Relaxed structures: Sc2Pd2Ag

One point defect at a time was put into Sc2Pd2Ag: Sc vacancy; Sc-on-Ag antisite; B interstitial. The perfect cell has 30 atoms. Its lattice was held, and the atoms relaxed.

Sc2Pd2Ag (P4/mbm), relaxed in PBEsol:
{"group": "P4/mbm", "cell": {"a": 7.345, "c": 3.321}, "sites": [["Ag", "2b", 0, 0, 0.5], ["Pd", "4h", 0.1325, 0.3675, 0.5], ["Sc", "4g", 0.1679, 0.6679, 0]]}

A neutral Sc vacancy in Sc2Pd2Ag (P4/mbm), 30-atom cell, relaxed in r2SCAN:
{"group": "Amm2", "cell": {"a": 10.05, "b": 10.483, "c": 10.483}, "sites": [["Ag", "4e", 0.5, 0.2481, 0.248], ["Ag", "8f", 0.1634, 0.241, 0.256], ["Pd", "2b", 0.5, 0, 0.131], ["Pd", "2b", 0.5, 0, 0.8662], ["Pd", "4c", 0.147, 0, 0.8465], ["Pd", "4c", 0.1685, 0, 0.1236], ["Pd", "4e", 0.5, 0.1326, 0.5002], ["Pd", "8f", 0.1556, 0.1312, 0.516], ["Sc", "2a", 0, 0, 0.3343], ["Sc", "4c", 0.3276, 0, 0.3366], ["Sc", "4c", 0.3331, 0, 0.6695], ["Sc", "4d", 0, 0.1651, 0.9983], ["Sc", "8f", 0.3282, 0.1684, 0.9917]]}

A neutral Sc vacancy in Sc2Pd2Ag (P4/mbm), 30-atom cell, relaxed in PBEsol:
{"group": "Amm2", "cell": {"a": 9.964, "b": 10.388, "c": 10.388}, "sites": [["Ag", "4e", 0.5, 0.2481, 0.2479], ["Ag", "8f", 0.1636, 0.2398, 0.2569], ["Pd", "2b", 0.5, 0, 0.1311], ["Pd", "2b", 0.5, 0, 0.867], ["Pd", "4c", 0.1455, 0, 0.8442], ["Pd", "4c", 0.1687, 0, 0.1225], ["Pd", "4e", 0.5, 0.1325, 0.5], ["Pd", "8f", 0.1541, 0.1308, 0.5176], ["Sc", "2a", 0, 0, 0.3338], ["Sc", "4c", 0.3273, 0, 0.3366], ["Sc", "4c", 0.3335, 0, 0.6699], ["Sc", "4d", 0, 0.1652, 0.9974], ["Sc", "8f", 0.3279, 0.1691, 0.9912]]}

A neutral Sc-on-Ag antisite in Sc2Pd2Ag (P4/mbm), 30-atom cell, relaxed in r2SCAN:
{"group": "P4/m", "cell": {"a": 7.412, "c": 10.05}, "sites": [["Ag", "1c", 0.5, 0.5, 0], ["Ag", "2g", 0, 0, 0.3094], ["Ag", "2h", 0.5, 0.5, 0.3392], ["Pd", "4j", 0.1222, 0.354, 0], ["Pd", "8l", 0.1249, 0.3578, 0.3341], ["Sc", "1a", 0, 0, 0], ["Sc", "4k", 0.1761, 0.6575, 0.5], ["Sc", "8l", 0.1856, 0.6442, 0.1687]]}

A neutral Sc-on-Ag antisite in Sc2Pd2Ag (P4/mbm), 30-atom cell, relaxed in PBEsol:
{"group": "P4/m", "cell": {"a": 7.345, "c": 9.964}, "sites": [["Ag", "1c", 0.5, 0.5, 0], ["Ag", "2g", 0, 0, 0.3125], ["Ag", "2h", 0.5, 0.5, 0.3405], ["Pd", "4j", 0.1217, 0.3544, 0], ["Pd", "8l", 0.1245, 0.3583, 0.3338], ["Sc", "1a", 0, 0, 0], ["Sc", "4k", 0.1759, 0.6595, 0.5], ["Sc", "8l", 0.1868, 0.6443, 0.1689]]}

A neutral B interstitial in Sc2Pd2Ag (P4/mbm), 30-atom cell, relaxed in r2SCAN:
31
Lattice="7.4124 0 0 0 7.4124 0 0 0 10.0499" pbc="T T T"
Sc 2.936 1.558 0.147
Sc 1.297 4.737 0.068
Sc 5.008 6.421 0.071
Ag 0.623 0.1 0.186
Sc 5.959 2.294 0.202
Pd 2.802 6.615 1.574
Pd 6.343 4.714 1.698
B 4.585 0.84 1.778
Pd 0.873 2.659 1.78
Ag 3.578 3.84 1.828
Pd 6.631 0.206 2.325
Sc 2.507 1.228 3.338
Sc 1.142 5.119 3.295
Sc 5.779 2.511 3.368
Sc 4.7 6.21 3.433
Pd 0.841 2.761 4.811
Ag 7.284 0.071 5.006
Pd 6.344 4.752 4.963
Ag 3.556 3.751 5.061
Pd 4.557 0.991 5.244
Pd 2.519 6.494 5.229
Sc 2.292 1.405 6.737
Sc 6.165 2.628 6.69
Sc 1.174 4.788 6.789
Sc 4.764 6.002 6.766
Ag 7.2 7.289 7.746
Pd 4.654 1.041 8.142
Ag 3.632 3.779 8.392
Pd 2.608 6.522 8.432
Pd 0.829 2.502 8.647
Pd 6.399 4.631 8.579

A neutral B interstitial in Sc2Pd2Ag (P4/mbm), 30-atom cell, relaxed in PBEsol:
31
Lattice="7.3451 0 0 0 7.3451 0 0 0 9.964" pbc="T T T"
Sc 2.88 1.534 0.133
Sc 1.315 4.674 0.06
Sc 4.951 6.354 0.055
Ag 0.571 0.054 0.213
Sc 5.877 2.282 0.197
Pd 2.779 6.563 1.56
Pd 6.315 4.705 1.661
B 4.52 0.824 1.78
Pd 0.841 2.619 1.758
Ag 3.555 3.783 1.797
Pd 6.523 0.233 2.336
Sc 2.49 1.235 3.319
Sc 5.73 2.555 3.343
Sc 1.155 5.076 3.265
Sc 4.636 6.096 3.408
Pd 0.833 2.751 4.761
Pd 6.32 4.749 4.948
Ag 7.237 0.094 4.96
Ag 3.537 3.713 5.03
Pd 4.545 0.961 5.157
Pd 2.494 6.441 5.193
Sc 6.101 2.608 6.622
Sc 2.289 1.411 6.668
Sc 1.192 4.728 6.743
Sc 4.712 5.942 6.715
Ag 7.146 7.216 7.67
Pd 4.617 1.02 8.064
Ag 3.612 3.739 8.325
Pd 2.564 6.483 8.368
Pd 6.363 4.593 8.503
Pd 0.797 2.445 8.582
